Relaxed structures: Mg2SiO4

The amount of Pt in Mg2SiO4 was varied, by putting it in place of one Mg atom (site 2 of 2) in cells of 56, 28 and 14 atoms. In each cell the atoms and the lattice relaxed.

Pt substituting for Mg (site 2 of 2) in Mg2SiO4 (P-3m1), 6.25% Pt, spin-polarized, relaxed in HSE06:
{"group": "C2/m", "cell": {"a": 9.613, "b": 11.915, "c": 11.405, "beta": 114.63}, "sites": [["Mg", "2b", 0, 0.5, 0], ["Mg", "2c", 0, 0, 0.5], ["Mg", "2d", 0, 0.5, 0.5], ["Mg", "4e", 0.25, 0.25, 0], ["Mg", "4f", 0.25, 0.25, 0.5], ["Mg", "8j", 0.1269, 0.3742, 0.2517], ["Mg", "8j", 0.1284, 0.125, 0.2525], ["O", "4i", 0.0284, 0.5, 0.8309], ["O", "4i", 0.0309, 0, 0.8191], ["O", "4i", 0.2036, 0.5, 0.6867], ["O", "4i", 0.2079, 0, 0.6871], ["O", "8j", 0.0397, 0.2484, 0.809], ["O", "8j", 0.0644, 0.3581, 0.4054], ["O", "8j", 0.0661, 0.1419, 0.4074], ["O", "8j", 0.1873, 0.392, 0.0957], ["O", "8j", 0.2031, 0.1124, 0.1029], ["O", "8j", 0.2131, 0.2496, 0.6655], ["Pt", "2a", 0, 0, 0], ["Si", "4i", 0.1945, 0.5, 0.8279], ["Si", "4i", 0.2041, 0, 0.8302], ["Si", "8j", 0.0449, 0.2493, 0.6657]]}

Pt substituting for Mg (site 2 of 2) in Mg2SiO4 (P-3m1), 6.25% Pt, spin-polarized, relaxed in PBEsol:
{"group": "C2/m", "cell": {"a": 9.645, "b": 11.933, "c": 11.392, "beta": 114.87}, "sites": [["Mg", "2b", 0, 0.5, 0], ["Mg", "2c", 0, 0, 0.5], ["Mg", "2d", 0, 0.5, 0.5], ["Mg", "4e", 0.25, 0.25, 0], ["Mg", "4f", 0.25, 0.25, 0.5], ["Mg", "8j", 0.1264, 0.3742, 0.2516], ["Mg", "8j", 0.1273, 0.1251, 0.2512], ["O", "4i", 0.0281, 0.5, 0.831], ["O", "4i", 0.0305, 0, 0.8191], ["O", "4i", 0.2039, 0.5, 0.686], ["O", "4i", 0.2072, 0, 0.6857], ["O", "8j", 0.0415, 0.2486, 0.8108], ["O", "8j", 0.0642, 0.3588, 0.4057], ["O", "8j", 0.0659, 0.1414, 0.4074], ["O", "8j", 0.1866, 0.3914, 0.0952], ["O", "8j", 0.2028, 0.1135, 0.1019], ["O", "8j", 0.2147, 0.2497, 0.666], ["Pt", "2a", 0, 0, 0], ["Si", "4i", 0.1948, 0.5, 0.8283], ["Si", "4i", 0.2041, 0, 0.8303], ["Si", "8j", 0.046, 0.2493, 0.6662]]}

Pt substituting for Mg (site 2 of 2) in Mg2SiO4 (P-3m1), 6.25% Pt, spin-polarized, relaxed in r2SCAN:
{"group": "C2/m", "cell": {"a": 9.621, "b": 11.905, "c": 11.389, "beta": 114.68}, "sites": [["Mg", "2b", 0, 0.5, 0], ["Mg", "2c", 0, 0, 0.5], ["Mg", "2d", 0, 0.5, 0.5], ["Mg", "4e", 0.25, 0.25, 0], ["Mg", "4f", 0.25, 0.25, 0.5], ["Mg", "8j", 0.127, 0.3741, 0.2517], ["Mg", "8j", 0.1285, 0.1249, 0.2524], ["O", "4i", 0.028, 0.5, 0.8307], ["O", "4i", 0.0306, 0, 0.8182], ["O", "4i", 0.2032, 0.5, 0.6859], ["O", "4i", 0.2076, 0, 0.6865], ["O", "8j", 0.0399, 0.2483, 0.8096], ["O", "8j", 0.0645, 0.3584, 0.4055], ["O", "8j", 0.0663, 0.1417, 0.4076], ["O", "8j", 0.1873, 0.3917, 0.0956], ["O", "8j", 0.2041, 0.1129, 0.1033], ["O", "8j", 0.2131, 0.2496, 0.6655], ["Pt", "2a", 0, 0, 0], ["Si", "4i", 0.1939, 0.5, 0.8275], ["Si", "4i", 0.204, 0, 0.8301], ["Si", "8j", 0.045, 0.2492, 0.6658]]}

Pt substituting for Mg (site 2 of 2) in Mg2SiO4 (P-3m1), 6.25% Pt, spin-polarized, relaxed in r2SCAN+D3(BJ):
{"group": "C2/m", "cell": {"a": 9.599, "b": 11.843, "c": 11.329, "beta": 114.77}, "sites": [["Mg", "2b", 0, 0.5, 0], ["Mg", "2c", 0, 0, 0.5], ["Mg", "2d", 0, 0.5, 0.5], ["Mg", "4e", 0.25, 0.25, 0], ["Mg", "4f", 0.25, 0.25, 0.5], ["Mg", "8j", 0.1269, 0.3741, 0.2517], ["Mg", "8j", 0.1285, 0.1249, 0.2523], ["O", "4i", 0.0277, 0.5, 0.8306], ["O", "4i", 0.0305, 0, 0.8179], ["O", "4i", 0.2031, 0.5, 0.6852], ["O", "4i", 0.2074, 0, 0.6857], ["O", "8j", 0.0403, 0.2482, 0.8104], ["O", "8j", 0.0645, 0.3588, 0.4057], ["O", "8j", 0.0665, 0.1413, 0.4078], ["O", "8j", 0.187, 0.3913, 0.0953], ["O", "8j", 0.2042, 0.1135, 0.1032], ["O", "8j", 0.2134, 0.2495, 0.6656], ["Pt", "2a", 0, 0, 0], ["Si", "4i", 0.1936, 0.5, 0.8273], ["Si", "4i", 0.204, 0, 0.83], ["Si", "8j", 0.0452, 0.2492, 0.6659]]}

Pt substituting for Mg (site 2 of 2) in Mg2SiO4 (P-3m1), 12.5% Pt, spin-polarized, relaxed in HSE06:
{"group": "C2/m", "cell": {"a": 10.424, "b": 5.962, "c": 9.691, "beta": 90.52}, "sites": [["Mg", "2d", 0, 0.5, 0.5], ["Mg", "4e", 0.25, 0.25, 0], ["Mg", "4f", 0.25, 0.25, 0.5], ["Mg", "4i", 0.0013, 0, 0.7452], ["O", "4i", 0.1683, 0.5, 0.6152], ["O", "4i", 0.179, 0.5, 0.1239], ["O", "4i", 0.1891, 0, 0.1374], ["O", "4i", 0.1895, 0, 0.632], ["O", "8j", 0.0953, 0.2841, 0.3616], ["O", "8j", 0.1006, 0.276, 0.8484], ["Pt", "2b", 0, 0.5, 0], ["Si", "4i", 0.1688, 0.5, 0.2903], ["Si", "4i", 0.1706, 0.5, 0.782]]}

Pt substituting for Mg (site 2 of 2) in Mg2SiO4 (P-3m1), 12.5% Pt, spin-polarized, relaxed in PBEsol:
{"group": "C2/m", "cell": {"a": 10.359, "b": 5.977, "c": 9.73, "beta": 90.25}, "sites": [["Mg", "2d", 0, 0.5, 0.5], ["Mg", "4e", 0.25, 0.25, 0], ["Mg", "4f", 0.25, 0.25, 0.5], ["Mg", "4i", 0.0008, 0, 0.2548], ["O", "4i", 0.1684, 0.5, 0.6144], ["O", "4i", 0.1799, 0.5, 0.1231], ["O", "4i", 0.1869, 0, 0.6323], ["O", "4i", 0.1878, 0, 0.138], ["O", "8j", 0.0953, 0.2832, 0.3618], ["O", "8j", 0.0996, 0.274, 0.8478], ["Pt", "2b", 0, 0.5, 0], ["Si", "4i", 0.1697, 0.5, 0.29], ["Si", "4i", 0.1701, 0.5, 0.7816]]}

Pt substituting for Mg (site 2 of 2) in Mg2SiO4 (P-3m1), 12.5% Pt, spin-polarized, relaxed in r2SCAN:
{"group": "C2/m", "cell": {"a": 10.397, "b": 5.96, "c": 9.707, "beta": 90.52}, "sites": [["Mg", "2d", 0, 0.5, 0.5], ["Mg", "4e", 0.25, 0.25, 0], ["Mg", "4f", 0.25, 0.25, 0.5], ["Mg", "4i", 0.0008, 0, 0.745], ["O", "4i", 0.1686, 0.5, 0.6149], ["O", "4i", 0.1799, 0.5, 0.1242], ["O", "4i", 0.1881, 0, 0.1375], ["O", "4i", 0.1886, 0, 0.6317], ["O", "8j", 0.0952, 0.2837, 0.3616], ["O", "8j", 0.101, 0.2751, 0.8475], ["Pt", "2b", 0, 0.5, 0], ["Si", "4i", 0.1691, 0.5, 0.2904], ["Si", "4i", 0.171, 0.5, 0.7815]]}

Pt substituting for Mg (site 2 of 2) in Mg2SiO4 (P-3m1), 12.5% Pt, spin-polarized, relaxed in r2SCAN+D3(BJ):
{"group": "C2/m", "cell": {"a": 10.329, "b": 5.931, "c": 9.686, "beta": 90.49}, "sites": [["Mg", "2d", 0, 0.5, 0.5], ["Mg", "4e", 0.25, 0.25, 0], ["Mg", "4f", 0.25, 0.25, 0.5], ["Mg", "4i", 0.0005, 0, 0.7448], ["O", "4i", 0.1687, 0.5, 0.6146], ["O", "4i", 0.1802, 0.5, 0.1241], ["O", "4i", 0.1872, 0, 0.1376], ["O", "4i", 0.1877, 0, 0.6316], ["O", "8j", 0.0951, 0.2829, 0.3617], ["O", "8j", 0.1008, 0.2742, 0.8473], ["Pt", "2b", 0, 0.5, 0], ["Si", "4i", 0.1694, 0.5, 0.2904], ["Si", "4i", 0.1712, 0.5, 0.7814]]}

Pt substituting for Mg (site 2 of 2) in Mg2SiO4 (P-3m1), 25% Pt, spin-polarized, relaxed in HSE06:
{"group": "C2/m", "cell": {"a": 10.624, "b": 5.952, "c": 4.898, "beta": 91.36}, "sites": [["Mg", "2a", 0, 0, 0], ["Mg", "4f", 0.25, 0.25, 0.5], ["O", "4i", 0.1799, 0.5, 0.7412], ["O", "4i", 0.1916, 0, 0.7623], ["O", "8j", 0.1008, 0.2769, 0.1977], ["Pt", "2d", 0, 0.5, 0.5], ["Si", "4i", 0.1717, 0.5, 0.0709]]}

Pt substituting for Mg (site 2 of 2) in Mg2SiO4 (P-3m1), 25% Pt, spin-polarized, relaxed in PBEsol:
{"group": "C2/m", "cell": {"a": 10.451, "b": 5.993, "c": 4.926, "beta": 90.7}, "sites": [["Mg", "2a", 0, 0, 0], ["Mg", "4f", 0.25, 0.25, 0.5], ["O", "4i", 0.1813, 0.5, 0.7402], ["O", "4i", 0.1876, 0, 0.7642], ["O", "8j", 0.1005, 0.2759, 0.1969], ["Pt", "2d", 0, 0.5, 0.5], ["Si", "4i", 0.1728, 0.5, 0.0704]]}

Pt substituting for Mg (site 2 of 2) in Mg2SiO4 (P-3m1), 25% Pt, spin-polarized, relaxed in r2SCAN:
{"group": "C2/m", "cell": {"a": 10.581, "b": 5.958, "c": 4.909, "beta": 91.39}, "sites": [["Mg", "2a", 0, 0, 0], ["Mg", "4f", 0.25, 0.25, 0.5], ["O", "4i", 0.1813, 0.5, 0.7411], ["O", "4i", 0.1899, 0, 0.7622], ["O", "8j", 0.1014, 0.2766, 0.1959], ["Pt", "2d", 0, 0.5, 0.5], ["Si", "4i", 0.1727, 0.5, 0.0703]]}

Pt substituting for Mg (site 2 of 2) in Mg2SiO4 (P-3m1), 25% Pt, spin-polarized, relaxed in r2SCAN+D3(BJ):
{"group": "C2/m", "cell": {"a": 10.492, "b": 5.936, "c": 4.9, "beta": 91.29}, "sites": [["Mg", "2a", 0, 0, 0], ["Mg", "4f", 0.25, 0.25, 0.5], ["O", "4i", 0.1818, 0.5, 0.741], ["O", "4i", 0.1883, 0, 0.7622], ["O", "8j", 0.1015, 0.276, 0.1958], ["Pt", "2d", 0, 0.5, 0.5], ["Si", "4i", 0.1733, 0.5, 0.0702]]}
